Hf4CrN4 (I4/m)

This crystal was modelled from Hf4TiN4 (I4/m) by replacing Ti by Cr.

r2SCAN: meta-GGA DFT (VASP), gave the structure
PBEsol: plane-wave DFT (VASP), relaxed for itself
PBEsol+SOC: plane-wave DFT (VASP), at the r2SCAN geometry

Computing times, on virtual CPUs of a shared Intel Xeon server
Method | k-points | One run
r2SCAN (VASP) | 8×8×8 | not given
r2SCAN (GPAW) | 8×8×8 | 11 min on 8 CPUs
PBEsol (VASP) | 8×8×8 | not given
PBEsol+SOC (VASP) | 8×8×8 | not given
HSE06 (VASP) | 4×4×4 | not given
PBEsol+DMFT (w2dynamics) | 8×8×8 | not given
One run is the wall time to compute the 9-atom cell from scratch, at fixed geometry with those k-points, plus any analysis of its bands, orbitals and charges, which differs between methods. DMFT's k-points and times are for primitive cells, which can have fewer atoms, and one run covers its bands and all the iterations of its loop.

r2SCAN tends to overstate a metal's moments. The density of states is a broadened average over interpolated bands, and can be 20% or more from the value at the Fermi level itself. The spins were started parallel, and another order may lie lower.

The crystal is tetragonal (I4/m). Its primitive cell in fractional coordinates:
a, b, c = 5.408, 5.408, 5.408 Å; α, β, γ = 99.99°, 99.99°, 130.77°
N 0.0968 0.7035 0.8004
N 0.9032 0.2965 0.1996
N 0.2965 0.0968 0.3933
N 0.7035 0.9032 0.6067
Cr 0 0 0
Hf 0.1984 0.3949 0.5934
Hf 0.8016 0.6051 0.4066
Hf 0.6051 0.1984 0.8035
Hf 0.3949 0.8016 0.1965

At 0 K, the machine-learned potential MACE-MPA-0 finds no imaginary vibration in a supercell of 72 atoms.

Property | Method and value
Formation energy (eV/atom) | r2SCAN gives −1.581, PBEsol gives −1.584
Spin moment per atom (μB) | r2SCAN gives 0.16, PBEsol gives 0.02, PBEsol+SOC gives 0.02
Volume per atom (Å³) | r2SCAN gives 12.10, PBEsol gives 11.71
Density of states at E_F (states/eV per atom) | r2SCAN gives 0.32, PBEsol gives 0.24, PBEsol+SOC gives 0.29

It has no band gap in r2SCAN, and the states at the Fermi level are mainly Hf d and Cr d. Dynamical mean-field theory (PBEsol+DMFT in w2dynamics; U = 5.7 eV and J = 0.7 eV on Cr d; a static U of 6 eV on N p) describes the paramagnet at 600 K. Such results depend on U and J, and some true Mott insulators stay metals. The paramagnet is a Fermi liquid. It has a mass enhancement of 1.8 and unscreened d moments of up to 0.9 μB.